Pb2Mg2Sn2Te3Se3 (Pm)

This crystal was built from PbCdSnS3 (P3m1; itself made from CdS by substitution) by replacing Cd by Mg, then replacing S by Te, then making a 1 + 1 superlattice of Te and Se (11-20) planes.

PBEsol: plane-wave DFT (VASP), gave the structure
HSE06: hybrid DFT (VASP), at the PBEsol geometry
PET-OMat-S: machine-learned potential, relaxed for itself
r2SCAN: meta-GGA DFT (GPAW), at the PBEsol geometry

Computing times, on virtual CPUs of a shared Intel Xeon server
Method | k-points | One run
PBEsol (VASP) | 6×4×3 | not given
r2SCAN (GPAW) | 6×4×3 | 22 min on 8 CPUs
rMS-RPBEl (VASP) | 6×4×3 | not given
ωB97X (VASP) | 3×2×2 | not given
HSE06 (VASP) | 3×2×2 | not given
PET-OMat-S | n/a | under 1 s on 1 CPU
One run is the wall time to compute the 12-atom cell from scratch, at fixed geometry with those k-points, plus any analysis of its bands, orbitals and charges, which differs between methods.

Spin-orbit coupling is left out of the properties listed below, though the crystal holds Pb and Te.

The crystal is monoclinic (Pm). Its primitive cell in fractional coordinates:
a, b, c = 4.259, 7.503, 10.592 Å; α, β, γ = 89.18°, 90°, 90°
Se 0 0.016 0.4786
Se 0 0.6597 0.8338
Se 0 0.3074 0.1651
Te 0.5 0.4988 0.4577
Te 0.5 0.1648 0.8317
Te 0.5 0.8298 0.181
Mg 0 0.7158 0.3526
Mg 0.5 0.1499 0.3411
Sn 0 0.005 0.0085
Sn 0.5 0.4823 0.0174
Pb 0 0.3509 0.6604
Pb 0.5 0.8197 0.6721

Method | Band gap (eV) | Formation energy (eV/atom) | Volume per atom (Å³)
PBEsol | 0.11 | −0.561 | 28.20
HSE06 | 0.45 | n/a | n/a
PET-OMat-S | n/a | −0.579 | 29.89
r2SCAN | 0.29 | n/a | n/a

At 0 K, PET-OMat-S finds it unstable against strain.